Relaxed structures: PbSn4S5

In PbSn4S5, every Pb atom was replaced by Zn, Ge, Cd or Hg. Each began in the structure of PbSn4S5, and the atoms and the lattice relaxed within its symmetry.

HgSn4S5 (I4/mmm), held on the lattice of PbSn4S5, relaxed in PBEsol (VASP):
{"group": "I4/mmm", "cell": {"a": 4.081, "c": 28.866}, "sites": [["Hg", "2a", 0, 0, 0], ["S", "2b", 0, 0, 0.5], ["S", "4e", 0, 0, 0.1019], ["S", "4e", 0, 0, 0.3012], ["Sn", "4e", 0, 0, 0.1986], ["Sn", "4e", 0, 0, 0.4026]]}
